Relaxed structures: Mo2STe3

One point defect at a time was put into Mo2STe3: S vacancy; Te vacancy (site 1 of 3); Te vacancy (site 2 of 3). The perfect cell has 24 atoms. Its lattice was held, and the atoms relaxed.

Mo2STe3 (P3m1), relaxed in rVV10:
{"group": "P3m1", "cell": {"a": 3.498, "c": 13.764}, "sites": [["Mo", "1b", "1/3", "2/3", 0.7423], ["Mo", "1c", "2/3", "1/3", 0.2685], ["S", "1b", "1/3", "2/3", 0.3741], ["Te", "1b", "1/3", "2/3", 0.1311], ["Te", "1c", "2/3", "1/3", 0.6066], ["Te", "1c", "2/3", "1/3", 0.8773]]}

A neutral S vacancy in Mo2STe3 (P3m1), 24-atom cell, spin-polarized, relaxed in rVV10:
{"group": "P3m1", "cell": {"a": 6.996, "c": 13.764}, "sites": [["Mo", "1a", 0, 0, 0.2585], ["Mo", "1c", "2/3", "1/3", 0.7318], ["Mo", "3d", 0.0003, 0.5001, 0.2587], ["Mo", "3d", 0.1706, 0.3412, 0.7298], ["S", "3d", 0.5012, 0.0025, 0.6272], ["Te", "1a", 0, 0, 0.8584], ["Te", "1c", "2/3", "1/3", 0.1239], ["Te", "1c", "2/3", "1/3", 0.3942], ["Te", "3d", 0.0034, 0.5017, 0.8691], ["Te", "3d", 0.1665, 0.333, 0.3943], ["Te", "3d", 0.1666, 0.3331, 0.1233]]}

A neutral Te vacancy (site 1 of 3) in Mo2STe3 (P3m1), 24-atom cell, relaxed in rVV10:
{"group": "P3m1", "cell": {"a": 6.996, "c": 13.764}, "sites": [["Mo", "1a", 0, 0, 0.732], ["Mo", "1b", "1/3", "2/3", 0.2552], ["Mo", "3d", 0.0002, 0.5001, 0.7332], ["Mo", "3d", 0.3101, 0.155, 0.2567], ["S", "1b", "1/3", "2/3", 0.6273], ["S", "3d", 0.3341, 0.1671, 0.6272], ["Te", "1a", 0, 0, 0.3999], ["Te", "1b", "1/3", "2/3", 0.8708], ["Te", "3d", 0.3319, 0.1659, 0.8703], ["Te", "3d", 0.5003, 0.0006, 0.1221], ["Te", "3d", 0.5032, 0.0063, 0.3879]]}

A neutral Te vacancy (site 2 of 3) in Mo2STe3 (P3m1), 24-atom cell, relaxed in rVV10:
{"group": "P3m1", "cell": {"a": 6.996, "c": 13.764}, "sites": [["Mo", "1b", "1/3", "2/3", 0.7303], ["Mo", "1c", "2/3", "1/3", 0.2601], ["Mo", "3d", 0.1771, 0.3541, 0.2588], ["Mo", "3d", 0.3332, 0.1666, 0.7299], ["S", "1c", "2/3", "1/3", 0.6242], ["S", "3d", 0.167, 0.334, 0.6243], ["Te", "1b", "1/3", "2/3", 0.117], ["Te", "1c", "2/3", "1/3", 0.8673], ["Te", "3d", 0.1664, 0.3328, 0.8674], ["Te", "3d", 0.3272, 0.1636, 0.128], ["Te", "3d", 0.3332, 0.1666, 0.3942]]}
